Relaxed structures: Al2B2N3P

In Al2B2N3P, every P atom was replaced by As or Sb. Each began in the structure of Al2B2N3P, and the atoms and the lattice relaxed within its symmetry.

Al2B2N3P (P3m1), unstable to distortion according to a learned potential, relaxed in PBE+D3(BJ) (VASP):
{"group": "P3m1", "cell": {"a": 2.892, "c": 28.456}, "sites": [["Al", "1b", "1/3", "2/3", 0.3973], ["Al", "1b", "1/3", "2/3", 0.5747], ["Al", "1b", "1/3", "2/3", 0.698], ["Al", "1b", "1/3", "2/3", 0.9378], ["B", "1b", "1/3", "2/3", 0.0579], ["B", "1b", "1/3", "2/3", 0.1775], ["B", "1b", "1/3", "2/3", 0.3228], ["B", "1b", "1/3", "2/3", 0.8171], ["N", "1a", 0, 0, 0.0578], ["N", "1a", 0, 0, 0.5756], ["N", "1a", 0, 0, 0.817], ["N", "1c", "2/3", "1/3", 0.1771], ["N", "1c", "2/3", "1/3", 0.6967], ["N", "1c", "2/3", "1/3", 0.9364], ["P", "1a", 0, 0, 0.2936], ["P", "1c", "2/3", "1/3", 0.4627]]}

Al2B2N3As (P3m1), unstable to distortion according to a learned potential, relaxed in PBE+D3(BJ) (VASP):
{"group": "P3m1", "cell": {"a": 2.897, "c": 29.074}, "sites": [["Al", "1b", "1/3", "2/3", 0.4008], ["Al", "1b", "1/3", "2/3", 0.5802], ["Al", "1b", "1/3", "2/3", 0.7007], ["Al", "1b", "1/3", "2/3", 0.9353], ["As", "1a", 0, 0, 0.2882], ["As", "1c", "2/3", "1/3", 0.4711], ["B", "1b", "1/3", "2/3", 0.0528], ["B", "1b", "1/3", "2/3", 0.1702], ["B", "1b", "1/3", "2/3", 0.3288], ["B", "1b", "1/3", "2/3", 0.8173], ["N", "1a", 0, 0, 0.0527], ["N", "1a", 0, 0, 0.5813], ["N", "1a", 0, 0, 0.8171], ["N", "1c", "2/3", "1/3", 0.17], ["N", "1c", "2/3", "1/3", 0.6996], ["N", "1c", "2/3", "1/3", 0.9339]]}

Al2B2N3Sb (P3m1), unstable to distortion according to a learned potential, relaxed in PBE+D3(BJ) (VASP):
{"group": "P3m1", "cell": {"a": 2.902, "c": 30.953}, "sites": [["Al", "1b", "1/3", "2/3", 0.3914], ["Al", "1b", "1/3", "2/3", 0.5988], ["Al", "1b", "1/3", "2/3", 0.7122], ["Al", "1b", "1/3", "2/3", 0.9323], ["B", "1b", "1/3", "2/3", 0.0437], ["B", "1b", "1/3", "2/3", 0.1531], ["B", "1b", "1/3", "2/3", 0.3225], ["B", "1b", "1/3", "2/3", 0.8228], ["N", "1a", 0, 0, 0.044], ["N", "1a", 0, 0, 0.6025], ["N", "1a", 0, 0, 0.823], ["N", "1c", "2/3", "1/3", 0.1532], ["N", "1c", "2/3", "1/3", 0.714], ["N", "1c", "2/3", "1/3", 0.934], ["Sb", "1a", 0, 0, 0.2643], ["Sb", "1c", "2/3", "1/3", 0.4881]]}

Al2B2N3As (P3m1), held on the lattice of Al2B2N3P, relaxed in PBE+D3(BJ) (VASP):
{"group": "P3m1", "cell": {"a": 2.892, "c": 28.444}, "sites": [["Al", "1b", "1/3", "2/3", 0.4003], ["Al", "1b", "1/3", "2/3", 0.5821], ["Al", "1b", "1/3", "2/3", 0.7027], ["Al", "1b", "1/3", "2/3", 0.9355], ["As", "1a", 0, 0, 0.2852], ["As", "1c", "2/3", "1/3", 0.4721], ["B", "1b", "1/3", "2/3", 0.0522], ["B", "1b", "1/3", "2/3", 0.1684], ["B", "1b", "1/3", "2/3", 0.3268], ["B", "1b", "1/3", "2/3", 0.8187], ["N", "1a", 0, 0, 0.052], ["N", "1a", 0, 0, 0.5832], ["N", "1a", 0, 0, 0.8185], ["N", "1c", "2/3", "1/3", 0.168], ["N", "1c", "2/3", "1/3", 0.7008], ["N", "1c", "2/3", "1/3", 0.9336]]}
